Relaxed structures: MgNi4S8

In MgNi4S8, every Mg atom was replaced by Ca or Fe. Each began in the structure of MgNi4S8, and the atoms and the lattice relaxed within its symmetry.

CaNi4S8 (R-3m), spin-polarized, not the ground state, relaxed in PBE:
{"group": "R-3m", "cell": {"a": 6.791, "c": 19.729}, "sites": [["Ca", "3b", 0, 0, 0.5], ["Ni", "3a", 0, 0, 0], ["Ni", "9e", 0, 0.5, 0], ["S", "6c", 0, 0, 0.2743], ["S", "18h", 0.0063, 0.5032, 0.2726]]}
